Relaxed structures: Ba2BiTaO6

Biaxial strain was applied to Ba2BiTaO6 in the (0001) plane. Positive strain is tensile. The atoms and the rest of the lattice relaxed, so that the only stress is the imposed one.

Ba2BiTaO6 (R-3), -1.6% biaxial strain in the (0001) plane, relaxed in PBEsol:
{"group": "R-3", "cell": {"a": 5.975, "c": 14.858}, "sites": [["Ba", "6c", 0, 0, 0.2496], ["Bi", "3a", 0, 0, 0], ["O", "18f", 0.0269, 0.5717, 0.2435], ["Ta", "3b", 0, 0, 0.5]]}

Ba2BiTaO6 (R-3), -0.8% biaxial strain in the (0001) plane, relaxed in PBEsol:
{"group": "R-3", "cell": {"a": 6.023, "c": 14.716}, "sites": [["Ba", "6c", 0, 0, 0.2508], ["Bi", "3a", 0, 0, 0], ["O", "18f", 0.029, 0.4549, 0.2444], ["Ta", "3b", 0, 0, 0.5]]}

Ba2BiTaO6 (R-3), +0.8% biaxial strain in the (0001) plane, relaxed in PBEsol:
{"group": "R-3", "cell": {"a": 6.121, "c": 14.474}, "sites": [["Ba", "6c", 0, 0, 0.2525], ["Bi", "3a", 0, 0, 0], ["O", "18f", 0.0327, 0.4554, 0.2457], ["Ta", "3b", 0, 0, 0.5]]}

Ba2BiTaO6 (R-3), +1.6% biaxial strain in the (0001) plane, relaxed in PBEsol:
{"group": "R-3", "cell": {"a": 6.169, "c": 14.371}, "sites": [["Ba", "6c", 0, 0, 0.2531], ["Bi", "3a", 0, 0, 0], ["O", "18f", 0.0343, 0.4561, 0.2463], ["Ta", "3b", 0, 0, 0.5]]}

Ba2BiTaO6 (R-3), +1.6% biaxial strain in the (0001) plane, other dimensions held, relaxed in PBEsol:
{"group": "R-3", "cell": {"a": 6.169, "c": 14.589}, "sites": [["Ba", "6c", 0, 0, 0.2532], ["Bi", "3a", 0, 0, 0], ["O", "18f", 0.0336, 0.4577, 0.2456], ["Ta", "3b", 0, 0, 0.5]]}
